Relaxed structures: WRuN

Films of WRuN with (100) faces were cut to different thicknesses. Each has the bulk's composition, and bare surfaces. Indices refer to the conventional cell of the ordered crystal (P4/nmm). The in-plane lattice was held at the bulk's, and all atoms relaxed.

WRuN (P4/nmm), relaxed in r2SCAN:
{"group": "P4/nmm", "origin": 2, "cell": {"a": 2.815, "c": 8.706}, "sites": [["N", "2c", 0.25, 0.25, 0.4136], ["Ru", "2c", 0.25, 0.25, 0.1025], ["W", "2c", 0.25, 0.25, 0.6688]]}

WRuN (P4/nmm), relaxed in r2SCAN+rVV10:
{"group": "P4/nmm", "origin": 2, "cell": {"a": 2.81, "c": 8.679}, "sites": [["N", "2c", 0.25, 0.25, 0.4138], ["Ru", "2c", 0.25, 0.25, 0.1025], ["W", "2c", 0.25, 0.25, 0.6691]]}

The (100) surface of WRuN (P4/nmm), 4.2 Å film, relaxed in r2SCAN:
9
Lattice="2.8153 0 0 0 8.7052 0 0 0 15.8052" pbc="T T F"
N 1.408 5.431 6.318
W 1.408 3.559 6.628
Ru 1.408 7.566 6.672
Ru 0 0.577 7.903
N 0 2.535 7.903
W 0 5.68 7.903
Ru 1.408 7.566 9.134
W 1.408 3.559 9.177
N 1.408 5.431 9.487

The (100) surface of WRuN (P4/nmm), 4.2 Å film, relaxed in PBEsol:
9
Lattice="2.8019 0 0 0 8.6715 0 0 0 15.8052" pbc="T T F"
N 1.401 5.422 6.308
W 1.401 3.543 6.629
Ru 1.401 7.525 6.677
Ru 0 0.585 7.903
N 0 2.538 7.903
W 0 5.637 7.903
Ru 1.401 7.525 9.128
W 1.401 3.543 9.176
N 1.401 5.422 9.497

The (100) surface of WRuN (P4/nmm), 5.6 Å film, relaxed in r2SCAN:
12
Lattice="2.8153 0 0 0 8.7052 0 0 0 17.2078" pbc="T T F"
N 1.408 4.815 6.173
Ru 1.408 8.232 6.354
W 0 6.069 6.882
W 1.408 3.458 7.575
Ru 0 0.845 8.007
N 1.408 6.126 8.411
N 0 2.579 8.797
Ru 1.408 7.86 9.201
W 0 5.247 9.633
W 1.408 2.636 10.326
Ru 0 0.474 10.854
N 0 3.89 11.035

The (100) surface of WRuN (P4/nmm), 5.6 Å film, relaxed in PBEsol:
12
Lattice="2.8019 0 0 0 8.6715 0 0 0 17.2078" pbc="T T F"
N 1.401 4.791 6.163
Ru 1.401 8.216 6.386
W 0 6.043 6.887
W 1.401 3.453 7.577
Ru 0 0.859 8.033
N 1.401 6.078 8.408
N 0 2.594 8.8
Ru 1.401 7.813 9.175
W 0 5.218 9.631
W 1.401 2.629 10.321
Ru 0 0.456 10.821
N 0 3.881 11.045

The (100) surface of WRuN (P4/nmm), 7.0 Å film, relaxed in r2SCAN:
15
Lattice="2.8153 0 0 0 8.7052 0 0 0 18.6104" pbc="T T F"
N 1.408 5.091 6.473
Ru 1.408 7.595 6.584
W 1.408 2.871 6.685
Ru 0 0.8 7.539
W 0 5.799 7.695
N 0 3.625 8.067
W 1.408 2.669 9.305
N 1.408 5.885 9.305
Ru 1.408 7.904 9.305
N 0 3.625 10.543
W 0 5.799 10.915
Ru 0 0.8 11.072
W 1.408 2.871 11.926
Ru 1.408 7.595 12.026
N 1.408 5.091 12.138

The (100) surface of WRuN (P4/nmm), 7.0 Å film, relaxed in PBEsol:
15
Lattice="2.8019 0 0 0 8.6715 0 0 0 18.6104" pbc="T T F"
N 1.401 5.038 6.461
Ru 1.401 7.564 6.605
W 1.401 2.916 6.684
Ru 0 0.8 7.547
W 0 5.765 7.719
N 0 3.606 8.084
W 1.401 2.622 9.305
N 1.401 5.87 9.305
Ru 1.401 7.885 9.305
N 0 3.606 10.526
W 0 5.765 10.892
Ru 0 0.8 11.064
W 1.401 2.916 11.926
Ru 1.401 7.564 12.005
N 1.401 5.038 12.15

The (100) surface of WRuN (P4/nmm), 7.0 Å film, relaxed in r2SCAN+rVV10:
15
Lattice="2.8098 0 0 0 8.6793 0 0 0 18.6104" pbc="T T F"
N 1.405 5.069 6.468
Ru 1.405 7.571 6.588
W 1.405 2.875 6.684
Ru 0 0.798 7.544
W 0 5.78 7.703
N 0 3.616 8.073
W 1.405 2.653 9.305
N 1.405 5.864 9.305
Ru 1.405 7.884 9.305
N 0 3.616 10.538
W 0 5.78 10.908
Ru 0 0.798 11.067
W 1.405 2.875 11.927
Ru 1.405 7.571 12.022
N 1.405 5.069 12.142
